Crystal record: Mg2Mn2TeSe3 (Fmm2)

Mg2Mn2TeSe3 was derived from MgMnTe2 (P-4m2) by replacing 75% of the Te by Se in an ordered pattern.

PBEsol: plane-wave DFT (VASP), gave the structure
G0W0@r2SCAN: many-body GW (VASP), at the PBEsol geometry
CAM-B3LYP: hybrid DFT (VASP), at the PBEsol geometry

Computing times, on virtual CPUs of a shared AMD EPYC server
Method | k-points | One run
PBEsol (VASP) | 4×4×4 | not given
CAM-B3LYP (VASP) | 2×2×2 | not given
HSE06 (VASP) | 2×2×2 | not given
G0W0@r2SCAN (VASP) | 2×2×2 | not given
evGW0@r2SCAN (VASP) | 2×2×2 | not given
PBEsol+DMFT (w2dynamics) | 6×6×6 | 13 min on 8 CPUs
One run is the wall time to compute the 8-atom cell from scratch, at fixed geometry with those k-points, plus any analysis of its bands, orbitals and charges, which differs between methods. DMFT's k-points and times are for primitive cells, which can have fewer atoms, and one run covers its bands and all the iterations of its loop.

The G0W0@r2SCAN gap is rough, as its basis and k-mesh aren't fully converged. Spin-orbit coupling is left out of the properties listed below, though the crystal holds Te. The formation energy's elemental references include antiferromagnetic fcc Mn. CAM-B3LYP is a long-range-corrected hybrid that was made for molecules, and leaves out a solid's screening. CAM-B3LYP typically makes a semiconductor's gap 2.5 eV too wide. Bulk Mg2Mn2TeSe3 was computed with parallel spins. At its relaxed geometry under PBEsol, one antiparallel start ends about 145 meV per magnetic atom lower, so the moment, gap and stability given are not the ground state's.

Method | Band gap (eV) | Formation energy (eV/atom) | Spin moment per atom (μB) | Volume per atom (Å³)
PBEsol | 0.64 | −0.618 | 1.25 | 26.77
G0W0@r2SCAN | 2.48 | n/a | n/a | n/a
CAM-B3LYP | 4.99 | n/a | 1.25 | n/a

In PBEsol the valence edge is mainly Mn d and Se p; the conduction edge is mainly Mn d. The self-consistent evGW0@r2SCAN in the program VASP gives a band gap of 2.63 eV. Dynamical mean-field theory (PBEsol+DMFT in w2dynamics; U = 6 eV and J = 0.76 eV on Mn d; a static U of 3 eV on Se p and 2 eV on Te p) describes the paramagnet at 600 K. Such results depend on U and J, and a gap is typically 0.6 eV off. The paramagnet is an insulator, whose gap is set by a wide band with few states. It has a gap of about 2.3 eV and unscreened d moments of up to 4.8 μB.

At 0 K, PBEsol finds no imaginary vibration at the zone centre. Its PBEsol energy of mixing from MgMnTe2 and MgMnSe2 in the P-4m2 structure is +7 meV/atom.

{"space_group": "Fmm2 (No. 42)", "abc_angstrom": [8.485, 8.518, 11.851], "angles": [90, 90, 90], "sites": [["Mg", "8c", 0, 0.2629, 0.256], ["Mn", "8d", 0.2361, 0, 0.4937], ["Se", "8b", 0.25, 0.25, 0.3798], ["Se", "4a", 0, 0, 0.6216], ["Te", "4a", 0, 0, 0.1196]]}